Relaxed structures: TiTaCr4

In TiTaCr4, every Cr atom was replaced by Mn, Mo, W or Re. Each began in the structure of TiTaCr4, and the atoms and the lattice relaxed within its symmetry.

TiTaCr4 (F-43m), relaxed in PBEsol (GPAW):
{"group": "F-43m", "cell": {"a": 6.82}, "sites": [["Cr", "16e", 0.1251, 0.1251, 0.6251], ["Ta", "4c", 0.25, 0.25, 0.25], ["Ti", "4a", 0, 0, 0]]}

TiTaCr4 (F-43m), relaxed in SOGGA (VASP):
{"group": "F-43m", "cell": {"a": 6.802}, "sites": [["Cr", "16e", 0.1251, 0.1251, 0.6251], ["Ta", "4c", 0.25, 0.25, 0.25], ["Ti", "4a", 0, 0, 0]]}

TiTaMn4 (F-43m), spin-polarized, relaxed in r2SCAN (VASP) (doubtful):
{"group": "F-43m", "cell": {"a": 6.836}, "sites": [["Mn", "16e", 0.1252, 0.1252, 0.6252], ["Ta", "4c", 0.25, 0.25, 0.25], ["Ti", "4a", 0, 0, 0]]}

TiTaMn4 (F-43m), spin-polarized, relaxed in SOGGA (VASP):
{"group": "F-43m", "cell": {"a": 6.678}, "sites": [["Mn", "16e", 0.1253, 0.1253, 0.6253], ["Ta", "4c", 0.25, 0.25, 0.25], ["Ti", "4a", 0, 0, 0]]}

TiTaMo4 (F-43m), relaxed in PBEsol (GPAW):
{"group": "F-43m", "cell": {"a": 7.347}, "sites": [["Mo", "16e", 0.1249, 0.1249, 0.6249], ["Ta", "4c", 0.25, 0.25, 0.25], ["Ti", "4a", 0, 0, 0]]}

TiTaMo4 (F-43m), relaxed in SOGGA (VASP):
{"group": "F-43m", "cell": {"a": 7.338}, "sites": [["Mo", "16e", 0.1249, 0.1249, 0.6249], ["Ta", "4c", 0.25, 0.25, 0.25], ["Ti", "4a", 0, 0, 0]]}

TiTaW4 (F-43m), relaxed in PBEsol (GPAW):
{"group": "F-43m", "cell": {"a": 7.408}, "sites": [["Ta", "4c", 0.25, 0.25, 0.25], ["Ti", "4a", 0, 0, 0], ["W", "16e", 0.125, 0.125, 0.625]]}

TiTaW4 (F-43m), relaxed in SOGGA (VASP):
{"group": "F-43m", "cell": {"a": 7.399}, "sites": [["Ta", "4c", 0.25, 0.25, 0.25], ["Ti", "4a", 0, 0, 0], ["W", "16e", 0.125, 0.125, 0.625]]}

TiTaRe4 (F-43m), relaxed in PBEsol (GPAW):
{"group": "F-43m", "cell": {"a": 7.265}, "sites": [["Re", "16e", 0.1253, 0.1253, 0.6253], ["Ta", "4c", 0.25, 0.25, 0.25], ["Ti", "4a", 0, 0, 0]]}

TiTaRe4 (F-43m), relaxed in SOGGA (VASP):
{"group": "F-43m", "cell": {"a": 7.248}, "sites": [["Re", "16e", 0.1253, 0.1253, 0.6253], ["Ta", "4c", 0.25, 0.25, 0.25], ["Ti", "4a", 0, 0, 0]]}

TiTaRe4 (F-43m), held on the lattice of TiTaCr4, relaxed in r2SCAN (VASP):
{"group": "F-43m", "cell": {"a": 6.843}, "sites": [["Re", "16e", 0.1253, 0.1253, 0.6253], ["Ta", "4c", 0.25, 0.25, 0.25], ["Ti", "4a", 0, 0, 0]]}

TiTaRe4 (F-43m), held on the lattice of TiTaCr4, relaxed in PBEsol (GPAW):
{"group": "F-43m", "cell": {"a": 6.82}, "sites": [["Re", "16e", 0.1253, 0.1253, 0.6253], ["Ta", "4c", 0.25, 0.25, 0.25], ["Ti", "4a", 0, 0, 0]]}

TiTaRe4 (F-43m), held on the lattice of TiTaCr4, relaxed in SOGGA (VASP):
{"group": "F-43m", "cell": {"a": 6.802}, "sites": [["Re", "16e", 0.1253, 0.1253, 0.6253], ["Ta", "4c", 0.25, 0.25, 0.25], ["Ti", "4a", 0, 0, 0]]}
